Crystal record: Au2Ag7Ga2 (C2/m)

The starting structure is a calculated one from the Alexandria database (agm003318786).

Our DFT code relaxed the cell in r2SCAN, with our DFT code's soft PAW datasets, plane waves to 500 eV, Gaussian smearing of 0.1 eV. A copy was also relaxed with PBEsol (our DFT code) and the machine-learned potential PET-MAD-S 1.6.

Computing times, on virtual CPUs of a shared AMD EPYC server
Method | k-points | One run
r2SCAN (our DFT code) | 7×7×4 | 1.9 min on 1 CPU
r2SCAN (VASP) | 7×7×4 | not given
PBEsol (our DFT code) | 7×7×4 | 68 s on 1 CPU
r2SCAN+SOC (our DFT code) | 7×7×4 | 80 s on 4 CPUs
HSE06 (our DFT code) | 7×7×4 | 71 s on 8 CPUs
HSEsol (our DFT code) | 7×7×4 | 60 s on 8 CPUs
PET-MAD-S 1.6 | n/a | under 1 s on 1 CPU
One run is the wall time to compute the 11-atom cell from scratch, at fixed geometry with those k-points, plus any analysis of its bands, orbitals and charges, which differs between methods.

The density of states is a broadened average over interpolated bands, and can be 20% or more from the value at the Fermi level itself.

The crystal is monoclinic (C2/m). Its primitive cell in extended XYZ format, in Å:
11
Lattice="2.8556 -4.0651 -0.0426 2.8556 4.0651 -0.0426 -0.4569 0 8.262" pbc="T T T"
Ga 1.101 0 3.029
Ga 4.154 0 5.148
Ag 0 0 0
Ag 1.101 0 5.841
Ag 4.153 0 2.335
Ag 3.147 -1.553 7.033
Ag 2.107 1.553 1.144
Ag 2.107 -1.553 1.144
Ag 3.147 1.553 7.033
Au 2.627 -1.994 4.088
Au 2.627 1.994 4.088

At 0 K, PBEsol finds no imaginary vibration at the zone centre.

Property | r2SCAN | PBEsol | PET-MAD-S 1.6
Formation energy (eV/atom) | −0.021 | −0.043 | 0.001
Volume per atom (Å³) | 17.42 | 16.83 | 17.52
Bulk modulus (GPa) | n/a | 116 | 84
Density of states within 0.4 eV of E_F (states/eV per atom) | 0.26 | 0.27 | n/a
Highest phonon at Γ (cm⁻¹) | n/a | 201 | 180

It has no band gap in r2SCAN. It has none in HSE06 or HSEsol either.